Zr6FeIn2 (P-62m)

This crystal was derived from Zr6CoIn2 (P-62m) by replacing Co by Fe.

How was it computed?
The geometry is from r2SCAN (our DFT code, 500 eV cutoff) under symmetry constraints. Values from the hybrid HSE06 (our DFT code), PBEsol (our DFT code) and the machine-learned potential SevenNet-l3i5 follow a separate relaxation.

Computing times, on virtual CPUs of a shared AMD EPYC server
Method | k-points | One run
r2SCAN (our DFT code) | 4×4×9 | 50 s on 1 CPU
PBEsol (our DFT code) | 4×4×9 | 32 s on 1 CPU
OFR2 (VASP) | 4×4×9 | not given
r2SCAN (our DFT code, second run) | 4×4×9 | 97 s on 1 CPU
HSE06 (our DFT code) | 4×4×9 | 1.7 min on 4 CPUs
SevenNet-l3i5 | n/a | under 1 s on 1 CPU
One run is the wall time to compute the 9-atom cell from scratch, at fixed geometry with those k-points, plus any analysis of its bands, orbitals and charges, which differs between methods.

The properties listed below are for a state with no moment on Fe. HSE06 tends to make a metal's bands too wide and its moments too large, so a GGA is often nearer to measurement. The density of states is a broadened average over interpolated bands, and can be 20% or more from the value at the Fermi level itself.

Where are the atoms?
data_Zr6FeIn2
_symmetry_space_group_name_H-M 'P-62m'
_symmetry_Int_Tables_number 189
_cell_length_a 8.121
_cell_length_b 8.121
_cell_length_c 3.388
_cell_angle_alpha 90
_cell_angle_beta 90
_cell_angle_gamma 120
loop_
_atom_site_label
_atom_site_fract_x
_atom_site_fract_y
_atom_site_fract_z
Fe1 0 0 0
Zr1 0 0.3852 0
Zr2 0 0.76 0.5
In1 0.3333 0.6667 0.5

What does the calculation predict?
Property | Method and value
Formation energy (eV/atom) | r2SCAN gives −0.236, HSE06 gives −0.124, PBEsol gives −0.280, SevenNet-l3i5 gives −0.254
Volume per atom (Å³) | r2SCAN gives 21.50, HSE06 gives 21.46, PBEsol gives 20.74, SevenNet-l3i5 gives 21.66
Bulk modulus (GPa) | HSE06 gives 105, PBEsol gives 106, SevenNet-l3i5 gives 105
Density of states at E_F (states/eV per atom) | r2SCAN gives 1.13, HSE06 gives 0.92, PBEsol gives 1.19
Shear modulus (GPa) | PBEsol gives 40, SevenNet-l3i5 gives 27
Debye temperature from elasticity (K) | PBEsol gives 284, SevenNet-l3i5 gives 234

It has no band gap in r2SCAN, and the states at the Fermi level are mainly Zr d. It has none in HSE06 either.

What is known of its stability?
At 0 K, r2SCAN finds no imaginary vibration at the zone centre.